Relaxed structures: SnO

Hydrostatic pressure was applied to SnO. The atoms and the lattice relaxed at each pressure.

SnO (started in Cmc21), at 0.5 GPa, relaxed in PBE+D3(BJ) (VASP):
{"group": "Cmce", "cell": {"a": 4.589, "b": 5.093, "c": 11.774}, "sites": [["O", "8f", 0, 0.2275, 0.9355], ["Sn", "8f", 0, 0.1884, 0.1187]]}

SnO (Cmc21), at 1 GPa, relaxed in PBE+D3(BJ) (VASP):
{"group": "Cmc2_1", "cell": {"a": 4.591, "b": 5.047, "c": 11.689}, "sites": [["O", "4a", 0, 0.0213, 0.8206], ["O", "4a", 0, 0.4804, 0.9502], ["Sn", "4a", 0, 0.0604, 0.005], ["Sn", "4a", 0, 0.4412, 0.7657]]}

SnO (Cmc21), at 2 GPa, relaxed in PBE+D3(BJ) (VASP):
{"group": "Cmc2_1", "cell": {"a": 4.595, "b": 4.965, "c": 11.555}, "sites": [["O", "4a", 0, 0.0171, 0.8201], ["O", "4a", 0, 0.4836, 0.9507], ["Sn", "4a", 0, 0.0557, 0.0065], ["Sn", "4a", 0, 0.445, 0.7643]]}
